Relaxed structures: NbS2

In NbS2, one Nb atom in 8 was replaced by Se, Sr or Ir. All runs used one cell of 24 atoms, in which the atoms and the lattice relaxed.

Se substituting for Nb in NbS2 (P63/mmc), 1 in 8, relaxed in r2SCAN+D3(BJ):
{"group": "Amm2", "cell": {"a": 11.941, "b": 6.705, "c": 11.747}, "sites": [["Nb", "2a", 0, 0, 0.5009], ["Nb", "2a", 0, 0, 0.9952], ["Nb", "2b", 0.5, 0, 0.4983], ["Nb", "4d", 0, 0.2409, 0.7535], ["Nb", "4e", 0.5, 0.2435, 0.2559], ["S", "4c", 0.1273, 0, 0.3332], ["S", "4c", 0.1327, 0, 0.8344], ["S", "4c", 0.3693, 0, 0.1828], ["S", "4c", 0.3723, 0, 0.6669], ["S", "8f", 0.1276, 0.2481, 0.0851], ["S", "8f", 0.3653, 0.2346, 0.4193], ["Se", "2b", 0.5, 0, 0.9416]]}

Se substituting for Nb in NbS2 (P63/mmc), 1 in 8, relaxed in rVV10:
{"group": "Amm2", "cell": {"a": 11.965, "b": 6.801, "c": 11.901}, "sites": [["Nb", "2a", 0, 0, 0.503], ["Nb", "2a", 0, 0, 0.9974], ["Nb", "2b", 0.5, 0, 0.4989], ["Nb", "4d", 0, 0.2413, 0.7503], ["Nb", "4e", 0.5, 0.2435, 0.2571], ["S", "4c", 0.1277, 0, 0.3328], ["S", "4c", 0.1328, 0, 0.8342], ["S", "4c", 0.3685, 0, 0.1829], ["S", "4c", 0.371, 0, 0.6678], ["S", "8f", 0.1302, 0.2482, 0.084], ["S", "8f", 0.363, 0.2329, 0.4197], ["Se", "2b", 0.5, 0, 0.9429]]}

Se substituting for Nb in NbS2 (P63/mmc), 1 in 8, relaxed in HSE06+D3(BJ):
{"group": "Amm2", "cell": {"a": 11.433, "b": 6.604, "c": 11.554}, "sites": [["Nb", "2a", 0, 0, 0.4999], ["Nb", "2a", 0, 0, 0.9933], ["Nb", "2b", 0.5, 0, 0.4985], ["Nb", "4d", 0, 0.2395, 0.7537], ["Nb", "4e", 0.5, 0.2437, 0.2569], ["S", "4c", 0.1323, 0, 0.3315], ["S", "4c", 0.1388, 0, 0.8335], ["S", "4c", 0.3646, 0, 0.1818], ["S", "4c", 0.3673, 0, 0.6677], ["S", "8f", 0.1322, 0.2475, 0.0848], ["S", "8f", 0.3602, 0.2356, 0.4204], ["Se", "2b", 0.5, 0, 0.9443]]}

Sr substituting for Nb in NbS2 (P63/mmc), 1 in 8, relaxed in r2SCAN+D3(BJ):
{"group": "P-6m2", "cell": {"a": 6.865, "c": 11.798}, "sites": [["Nb", "1b", 0, 0, 0.5], ["Nb", "3j", 0.0208, 0.5104, 0], ["Nb", "3k", 0.5063, 0.0126, 0.5], ["S", "2h", "1/3", "2/3", 0.3757], ["S", "2i", "2/3", "1/3", 0.1248], ["S", "6n", 0.1844, 0.3687, 0.1375], ["S", "6n", 0.3307, 0.1653, 0.3697], ["Sr", "1a", 0, 0, 0]]}

Sr substituting for Nb in NbS2 (P63/mmc), 1 in 8, relaxed in rVV10:
{"group": "P-6m2", "cell": {"a": 6.953, "c": 11.833}, "sites": [["Nb", "1b", 0, 0, 0.5], ["Nb", "3j", 0.0215, 0.5108, 0], ["Nb", "3k", 0.5053, 0.0106, 0.5], ["S", "2h", "1/3", "2/3", 0.3741], ["S", "2i", "2/3", "1/3", 0.1257], ["S", "6n", 0.184, 0.3679, 0.1389], ["S", "6n", 0.3314, 0.1657, 0.3685], ["Sr", "1a", 0, 0, 0]]}

Sr substituting for Nb in NbS2 (P63/mmc), 1 in 8, relaxed in HSE06+D3(BJ):
{"group": "P-6m2", "cell": {"a": 6.754, "c": 11.307}, "sites": [["Nb", "1b", 0, 0, 0.5], ["Nb", "3j", 0.022, 0.511, 0], ["Nb", "3k", 0.5074, 0.0149, 0.5], ["S", "2h", "1/3", "2/3", 0.3719], ["S", "2i", "2/3", "1/3", 0.1292], ["S", "6n", 0.1839, 0.3679, 0.1432], ["S", "6n", 0.3301, 0.165, 0.3643], ["Sr", "1a", 0, 0, 0]]}

Ir substituting for Nb in NbS2 (P63/mmc), 1 in 8, relaxed in r2SCAN+D3(BJ):
{"group": "P-6m2", "cell": {"a": 6.607, "c": 12.01}, "sites": [["Ir", "1a", 0, 0, 0], ["Nb", "1b", 0, 0, 0.5], ["Nb", "3j", 0.0034, 0.5017, 0], ["Nb", "3k", 0.5055, 0.0109, 0.5], ["S", "2h", "1/3", "2/3", 0.3727], ["S", "2i", "2/3", "1/3", 0.1299], ["S", "6n", 0.1634, 0.3267, 0.1285], ["S", "6n", 0.3312, 0.1656, 0.3693]]}

Ir substituting for Nb in NbS2 (P63/mmc), 1 in 8, relaxed in rVV10:
{"group": "P-6m2", "cell": {"a": 6.697, "c": 12.064}, "sites": [["Ir", "1a", 0, 0, 0], ["Nb", "1b", 0, 0, 0.5], ["Nb", "3j", 0.0029, 0.5015, 0], ["Nb", "3k", 0.5047, 0.0095, 0.5], ["S", "2h", "1/3", "2/3", 0.3712], ["S", "2i", "2/3", "1/3", 0.1311], ["S", "6n", 0.1642, 0.3285, 0.1299], ["S", "6n", 0.3317, 0.1658, 0.3683]]}

Ir substituting for Nb in NbS2 (P63/mmc), 1 in 8, relaxed in HSE06+D3(BJ):
{"group": "P-6m2", "cell": {"a": 6.496, "c": 11.551}, "sites": [["Ir", "1a", 0, 0, 0], ["Nb", "1b", 0, 0, 0.5], ["Nb", "3j", 0.0038, 0.5019, 0], ["Nb", "3k", 0.5062, 0.0123, 0.5], ["S", "2h", "1/3", "2/3", 0.3681], ["S", "2i", "2/3", "1/3", 0.1347], ["S", "6n", 0.1637, 0.3274, 0.1334], ["S", "6n", 0.3307, 0.1653, 0.3644]]}
